Relaxed structures: MgPt2Ga

In MgPt2Ga, one Mg atom in 8 was replaced by Li, Zn or Cd. All runs used one cell of 32 atoms, in which the atoms and the lattice relaxed.

MgPt2Ga (I4/mmm), relaxed in PBEsol:
{"group": "I4/mmm", "cell": {"a": 4.04, "c": 7.249}, "sites": [["Ga", "2b", 0, 0, 0.5], ["Mg", "2a", 0, 0, 0], ["Pt", "4d", 0, 0.5, 0.25]]}

MgPt2Ga (I4/mmm), relaxed in r2SCAN+D3(BJ):
{"group": "I4/mmm", "cell": {"a": 4.04, "c": 7.193}, "sites": [["Ga", "2b", 0, 0, 0.5], ["Mg", "2a", 0, 0, 0], ["Pt", "4d", 0, 0.5, 0.25]]}

MgPt2Ga (I4/mmm), relaxed in HSE06:
{"group": "I4/mmm", "cell": {"a": 4.064, "c": 7.228}, "sites": [["Ga", "2b", 0, 0, 0.5], ["Mg", "2a", 0, 0, 0], ["Pt", "4d", 0, 0.5, 0.25]]}

MgPt2Ga (I4/mmm), relaxed in HSEsol:
{"group": "I4/mmm", "cell": {"a": 4.031, "c": 7.173}, "sites": [["Ga", "2b", 0, 0, 0.5], ["Mg", "2a", 0, 0, 0], ["Pt", "4d", 0, 0.5, 0.25]]}

Li substituting for Mg in MgPt2Ga (I4/mmm), 1 in 8, relaxed in r2SCAN:
{"group": "I4/mmm", "cell": {"a": 8.11, "c": 14.383}, "sites": [["Ga", "4d", 0, 0.5, 0.25], ["Ga", "4e", 0, 0, 0.2489], ["Ga", "8h", 0.2444, 0.2444, 0], ["Li", "2a", 0, 0, 0], ["Mg", "2b", 0, 0, 0.5], ["Mg", "4c", 0, 0.5, 0], ["Mg", "8f", 0.25, 0.25, 0.25], ["Pt", "16n", 0, 0.2486, 0.1244], ["Pt", "16n", 0, 0.2498, 0.3754]]}

Li substituting for Mg in MgPt2Ga (I4/mmm), 1 in 8, relaxed in PBEsol:
{"group": "I4/mmm", "cell": {"a": 8.068, "c": 14.388}, "sites": [["Ga", "4d", 0, 0.5, 0.25], ["Ga", "4e", 0, 0, 0.2492], ["Ga", "8h", 0.2444, 0.2444, 0], ["Li", "2a", 0, 0, 0], ["Mg", "2b", 0, 0, 0.5], ["Mg", "4c", 0, 0.5, 0], ["Mg", "8f", 0.25, 0.25, 0.25], ["Pt", "16n", 0, 0.2483, 0.1242], ["Pt", "16n", 0, 0.2499, 0.3754]]}

Li substituting for Mg in MgPt2Ga (I4/mmm), 1 in 8, relaxed in r2SCAN+D3(BJ):
{"group": "I4/mmm", "cell": {"a": 8.067, "c": 14.283}, "sites": [["Ga", "4d", 0, 0.5, 0.25], ["Ga", "4e", 0, 0, 0.2491], ["Ga", "8h", 0.2447, 0.2447, 0], ["Li", "2a", 0, 0, 0], ["Mg", "2b", 0, 0, 0.5], ["Mg", "4c", 0, 0.5, 0], ["Mg", "8f", 0.25, 0.25, 0.25], ["Pt", "16n", 0, 0.2484, 0.1242], ["Pt", "16n", 0, 0.2499, 0.3754]]}

Li substituting for Mg in MgPt2Ga (I4/mmm), 1 in 8, relaxed in HSE06:
{"group": "I4/mmm", "cell": {"a": 8.116, "c": 14.35}, "sites": [["Ga", "4d", 0, 0.5, 0.25], ["Ga", "4e", 0, 0, 0.2489], ["Ga", "8h", 0.2443, 0.2443, 0], ["Li", "2a", 0, 0, 0], ["Mg", "2b", 0, 0, 0.5], ["Mg", "4c", 0, 0.5, 0], ["Mg", "8f", 0.25, 0.25, 0.25], ["Pt", "16n", 0, 0.2487, 0.1243], ["Pt", "16n", 0, 0.2498, 0.3754]]}

Li substituting for Mg in MgPt2Ga (I4/mmm), 1 in 8, relaxed in HSEsol:
{"group": "I4/mmm", "cell": {"a": 8.05, "c": 14.242}, "sites": [["Ga", "4d", 0, 0.5, 0.25], ["Ga", "4e", 0, 0, 0.2489], ["Ga", "8h", 0.2444, 0.2444, 0], ["Li", "2a", 0, 0, 0], ["Mg", "2b", 0, 0, 0.5], ["Mg", "4c", 0, 0.5, 0], ["Mg", "8f", 0.25, 0.25, 0.25], ["Pt", "16n", 0, 0.2485, 0.1242], ["Pt", "16n", 0, 0.2499, 0.3754]]}

Zn substituting for Mg in MgPt2Ga (I4/mmm), 1 in 8, relaxed in r2SCAN:
{"group": "I4/mmm", "cell": {"a": 8.11, "c": 14.461}, "sites": [["Ga", "4d", 0, 0.5, 0.25], ["Ga", "4e", 0, 0, 0.2513], ["Ga", "8h", 0.2494, 0.2494, 0], ["Mg", "2b", 0, 0, 0.5], ["Mg", "4c", 0, 0.5, 0], ["Mg", "8f", 0.25, 0.25, 0.25], ["Pt", "16n", 0, 0.2481, 0.1238], ["Pt", "16n", 0, 0.2503, 0.3753], ["Zn", "2a", 0, 0, 0]]}

Zn substituting for Mg in MgPt2Ga (I4/mmm), 1 in 8, relaxed in PBEsol:
{"group": "I4/mmm", "cell": {"a": 8.069, "c": 14.465}, "sites": [["Ga", "4d", 0, 0.5, 0.25], ["Ga", "4e", 0, 0, 0.2511], ["Ga", "8h", 0.2494, 0.2494, 0], ["Mg", "2b", 0, 0, 0.5], ["Mg", "4c", 0, 0.5, 0], ["Mg", "8f", 0.25, 0.25, 0.25], ["Pt", "16n", 0, 0.248, 0.1236], ["Pt", "16n", 0, 0.2504, 0.3753], ["Zn", "2a", 0, 0, 0]]}

Zn substituting for Mg in MgPt2Ga (I4/mmm), 1 in 8, relaxed in r2SCAN+D3(BJ):
{"group": "I4/mmm", "cell": {"a": 8.068, "c": 14.363}, "sites": [["Ga", "4d", 0, 0.5, 0.25], ["Ga", "4e", 0, 0, 0.2512], ["Ga", "8h", 0.2494, 0.2494, 0], ["Mg", "2b", 0, 0, 0.5], ["Mg", "4c", 0, 0.5, 0], ["Mg", "8f", 0.25, 0.25, 0.25], ["Pt", "16n", 0, 0.2483, 0.1239], ["Pt", "16n", 0, 0.2503, 0.3753], ["Zn", "2a", 0, 0, 0]]}

Zn substituting for Mg in MgPt2Ga (I4/mmm), 1 in 8, relaxed in HSE06:
{"group": "I4/mmm", "cell": {"a": 8.116, "c": 14.439}, "sites": [["Ga", "4d", 0, 0.5, 0.25], ["Ga", "4e", 0, 0, 0.2511], ["Ga", "8h", 0.2493, 0.2493, 0], ["Mg", "2b", 0, 0, 0.5], ["Mg", "4c", 0, 0.5, 0], ["Mg", "8f", 0.25, 0.25, 0.25], ["Pt", "16n", 0, 0.2485, 0.1242], ["Pt", "16n", 0, 0.2502, 0.3754], ["Zn", "2a", 0, 0, 0]]}

Zn substituting for Mg in MgPt2Ga (I4/mmm), 1 in 8, relaxed in HSEsol:
{"group": "I4/mmm", "cell": {"a": 8.048, "c": 14.33}, "sites": [["Ga", "4d", 0, 0.5, 0.25], ["Ga", "4e", 0, 0, 0.251], ["Ga", "8h", 0.2493, 0.2493, 0], ["Mg", "2b", 0, 0, 0.5], ["Mg", "4c", 0, 0.5, 0], ["Mg", "8f", 0.25, 0.25, 0.25], ["Pt", "16n", 0, 0.2483, 0.124], ["Pt", "16n", 0, 0.2503, 0.3753], ["Zn", "2a", 0, 0, 0]]}

Cd substituting for Mg in MgPt2Ga (I4/mmm), 1 in 8, relaxed in r2SCAN:
{"group": "I4/mmm", "cell": {"a": 8.133, "c": 14.572}, "sites": [["Cd", "2a", 0, 0, 0], ["Ga", "4d", 0, 0.5, 0.25], ["Ga", "4e", 0, 0, 0.251], ["Ga", "8h", 0.248, 0.248, 0.5], ["Mg", "2b", 0, 0, 0.5], ["Mg", "4c", 0, 0.5, 0], ["Mg", "8f", 0.25, 0.25, 0.25], ["Pt", "16n", 0, 0.2492, 0.3757], ["Pt", "16n", 0, 0.2529, 0.1283]]}

Cd substituting for Mg in MgPt2Ga (I4/mmm), 1 in 8, relaxed in PBEsol:
{"group": "I4/mmm", "cell": {"a": 8.088, "c": 14.578}, "sites": [["Cd", "2a", 0, 0, 0], ["Ga", "4d", 0, 0.5, 0.25], ["Ga", "4e", 0, 0, 0.251], ["Ga", "8h", 0.2483, 0.2483, 0.5], ["Mg", "2b", 0, 0, 0.5], ["Mg", "4c", 0, 0.5, 0], ["Mg", "8f", 0.25, 0.25, 0.25], ["Pt", "16n", 0, 0.2493, 0.3757], ["Pt", "16n", 0, 0.2525, 0.128]]}

Cd substituting for Mg in MgPt2Ga (I4/mmm), 1 in 8, relaxed in r2SCAN+D3(BJ):
{"group": "I4/mmm", "cell": {"a": 8.091, "c": 14.471}, "sites": [["Cd", "2a", 0, 0, 0], ["Ga", "4d", 0, 0.5, 0.25], ["Ga", "4e", 0, 0, 0.2509], ["Ga", "8h", 0.2482, 0.2482, 0.5], ["Mg", "2b", 0, 0, 0.5], ["Mg", "4c", 0, 0.5, 0], ["Mg", "8f", 0.25, 0.25, 0.25], ["Pt", "16n", 0, 0.2492, 0.3757], ["Pt", "16n", 0, 0.2529, 0.1283]]}

Cd substituting for Mg in MgPt2Ga (I4/mmm), 1 in 8, relaxed in HSE06:
{"group": "I4/mmm", "cell": {"a": 8.137, "c": 14.548}, "sites": [["Cd", "2a", 0, 0, 0], ["Ga", "4d", 0, 0.5, 0.25], ["Ga", "4e", 0, 0, 0.251], ["Ga", "8h", 0.2482, 0.2482, 0.5], ["Mg", "2b", 0, 0, 0.5], ["Mg", "4c", 0, 0.5, 0], ["Mg", "8f", 0.25, 0.25, 0.25], ["Pt", "16n", 0, 0.2493, 0.3756], ["Pt", "16n", 0, 0.2529, 0.1283]]}

Cd substituting for Mg in MgPt2Ga (I4/mmm), 1 in 8, relaxed in HSEsol:
{"group": "I4/mmm", "cell": {"a": 8.069, "c": 14.437}, "sites": [["Cd", "2a", 0, 0, 0], ["Ga", "4d", 0, 0.5, 0.25], ["Ga", "4e", 0, 0, 0.2511], ["Ga", "8h", 0.2483, 0.2483, 0.5], ["Mg", "2b", 0, 0, 0.5], ["Mg", "4c", 0, 0.5, 0], ["Mg", "8f", 0.25, 0.25, 0.25], ["Pt", "16n", 0, 0.2494, 0.3756], ["Pt", "16n", 0, 0.2526, 0.1281]]}
